Relaxed structures: SrCa2O3

Hydrostatic pressure was applied to SrCa2O3. The atoms and the lattice relaxed at each pressure.

SrCa2O3 (P-3m1), relaxed in r2SCAN+rVV10 (our DFT code):
{"group": "P-3m1", "cell": {"a": 3.462, "c": 8.508}, "sites": [["Ca", "2d", "1/3", "2/3", 0.3401], ["O", "1b", 0, 0, 0.5], ["O", "2d", "1/3", "2/3", 0.8197], ["Sr", "1a", 0, 0, 0]]}

SrCa2O3 (P-3m1), at 3 GPa, relaxed in r2SCAN (our DFT code):
{"group": "P-3m1", "cell": {"a": 3.443, "c": 8.463}, "sites": [["Ca", "2d", "1/3", "2/3", 0.3403], ["O", "1b", 0, 0, 0.5], ["O", "2d", "1/3", "2/3", 0.8195], ["Sr", "1a", 0, 0, 0]]}

SrCa2O3 (P-3m1), at 3 GPa, relaxed in PBEsol (VASP):
{"group": "P-3m1", "cell": {"a": 3.429, "c": 8.424}, "sites": [["Ca", "2d", "1/3", "2/3", 0.3402], ["O", "1b", 0, 0, 0.5], ["O", "2d", "1/3", "2/3", 0.8196], ["Sr", "1a", 0, 0, 0]]}

SrCa2O3 (P-3m1), at 3 GPa, relaxed in LDA (our DFT code):
{"group": "P-3m1", "cell": {"a": 3.383, "c": 8.315}, "sites": [["Ca", "2d", "1/3", "2/3", 0.3405], ["O", "1b", 0, 0, 0.5], ["O", "2d", "1/3", "2/3", 0.8191], ["Sr", "1a", 0, 0, 0]]}

SrCa2O3 (P-3m1), at 3 GPa, relaxed in r2SCAN+rVV10 (our DFT code):
{"group": "P-3m1", "cell": {"a": 3.432, "c": 8.438}, "sites": [["Ca", "2d", "1/3", "2/3", 0.3403], ["O", "1b", 0, 0, 0.5], ["O", "2d", "1/3", "2/3", 0.8194], ["Sr", "1a", 0, 0, 0]]}

SrCa2O3 (P-3m1), at 6 GPa, relaxed in r2SCAN (our DFT code):
{"group": "P-3m1", "cell": {"a": 3.416, "c": 8.399}, "sites": [["Ca", "2d", "1/3", "2/3", 0.3404], ["O", "1b", 0, 0, 0.5], ["O", "2d", "1/3", "2/3", 0.8192], ["Sr", "1a", 0, 0, 0]]}

SrCa2O3 (P-3m1), at 6 GPa, relaxed in LDA (our DFT code):
{"group": "P-3m1", "cell": {"a": 3.358, "c": 8.258}, "sites": [["Ca", "2d", "1/3", "2/3", 0.3407], ["O", "1b", 0, 0, 0.5], ["O", "2d", "1/3", "2/3", 0.8187], ["Sr", "1a", 0, 0, 0]]}

SrCa2O3 (P-3m1), at 6 GPa, relaxed in r2SCAN+rVV10 (our DFT code):
{"group": "P-3m1", "cell": {"a": 3.406, "c": 8.376}, "sites": [["Ca", "2d", "1/3", "2/3", 0.3405], ["O", "1b", 0, 0, 0.5], ["O", "2d", "1/3", "2/3", 0.819], ["Sr", "1a", 0, 0, 0]]}

SrCa2O3 (P-3m1), at 12 GPa, relaxed in r2SCAN (our DFT code):
{"group": "P-3m1", "cell": {"a": 3.368, "c": 8.288}, "sites": [["Ca", "2d", "1/3", "2/3", 0.3407], ["O", "1b", 0, 0, 0.5], ["O", "2d", "1/3", "2/3", 0.8186], ["Sr", "1a", 0, 0, 0]]}

SrCa2O3 (P-3m1), at 12 GPa, relaxed in PBEsol (VASP):
{"group": "P-3m1", "cell": {"a": 3.354, "c": 8.249}, "sites": [["Ca", "2d", "1/3", "2/3", 0.3407], ["O", "1b", 0, 0, 0.5], ["O", "2d", "1/3", "2/3", 0.8186], ["Sr", "1a", 0, 0, 0]]}

SrCa2O3 (P-3m1), at 12 GPa, relaxed in LDA (our DFT code):
{"group": "P-3m1", "cell": {"a": 3.314, "c": 8.158}, "sites": [["Ca", "2d", "1/3", "2/3", 0.3409], ["O", "1b", 0, 0, 0.5], ["O", "2d", "1/3", "2/3", 0.8181], ["Sr", "1a", 0, 0, 0]]}

SrCa2O3 (P-3m1), at 12 GPa, relaxed in r2SCAN+rVV10 (our DFT code):
{"group": "P-3m1", "cell": {"a": 3.359, "c": 8.268}, "sites": [["Ca", "2d", "1/3", "2/3", 0.3407], ["O", "1b", 0, 0, 0.5], ["O", "2d", "1/3", "2/3", 0.8184], ["Sr", "1a", 0, 0, 0]]}
